Relaxed structures: GaAlN2

In GaAlN2, every Ga atom was replaced by Sc or In. Each began in the structure of GaAlN2, and the atoms and the lattice relaxed within its symmetry.

ScAlN2 (P3m1), relaxed in PBE (VASP):
{"group": "P3m1", "cell": {"a": 3.331, "c": 20.942}, "sites": [["Al", "1a", 0, 0, 0.1275], ["Al", "1a", 0, 0, 0.3775], ["Al", "1a", 0, 0, 0.8778], ["Al", "1c", "2/3", "1/3", 0.4917], ["N", "1a", 0, 0, 0.2178], ["N", "1a", 0, 0, 0.4686], ["N", "1a", 0, 0, 0.7163], ["N", "1a", 0, 0, 0.968], ["N", "1c", "2/3", "1/3", 0.103], ["N", "1c", "2/3", "1/3", 0.3528], ["N", "1c", "2/3", "1/3", 0.5822], ["N", "1c", "2/3", "1/3", 0.8535], ["Sc", "1a", 0, 0, 0.614], ["Sc", "1c", "2/3", "1/3", 0.2494], ["Sc", "1c", "2/3", "1/3", 0.7502], ["Sc", "1c", "2/3", "1/3", 0.9997]]}

InAlN2 (P3m1), relaxed in PBE (VASP):
{"group": "P3m1", "cell": {"a": 3.34, "c": 21.96}, "sites": [["Al", "1a", 0, 0, 0.1289], ["Al", "1a", 0, 0, 0.3793], ["Al", "1a", 0, 0, 0.8787], ["Al", "1c", "2/3", "1/3", 0.4905], ["In", "1a", 0, 0, 0.6152], ["In", "1c", "2/3", "1/3", 0.0037], ["In", "1c", "2/3", "1/3", 0.2539], ["In", "1c", "2/3", "1/3", 0.7534], ["N", "1a", 0, 0, 0.2144], ["N", "1a", 0, 0, 0.4653], ["N", "1a", 0, 0, 0.7138], ["N", "1a", 0, 0, 0.9642], ["N", "1c", "2/3", "1/3", 0.1042], ["N", "1c", "2/3", "1/3", 0.3544], ["N", "1c", "2/3", "1/3", 0.576], ["N", "1c", "2/3", "1/3", 0.8541]]}

InAlN2 (P3m1), held on the lattice of GaAlN2, relaxed in PBE (VASP):
{"group": "P3m1", "cell": {"a": 3.172, "c": 20.561}, "sites": [["Al", "1a", 0, 0, 0.1278], ["Al", "1a", 0, 0, 0.3783], ["Al", "1a", 0, 0, 0.8775], ["Al", "1c", "2/3", "1/3", 0.4881], ["In", "1a", 0, 0, 0.6149], ["In", "1c", "2/3", "1/3", 0.0047], ["In", "1c", "2/3", "1/3", 0.255], ["In", "1c", "2/3", "1/3", 0.7545], ["N", "1a", 0, 0, 0.2144], ["N", "1a", 0, 0, 0.4656], ["N", "1a", 0, 0, 0.7136], ["N", "1a", 0, 0, 0.9642], ["N", "1c", "2/3", "1/3", 0.1055], ["N", "1c", "2/3", "1/3", 0.3558], ["N", "1c", "2/3", "1/3", 0.5747], ["N", "1c", "2/3", "1/3", 0.8554]]}
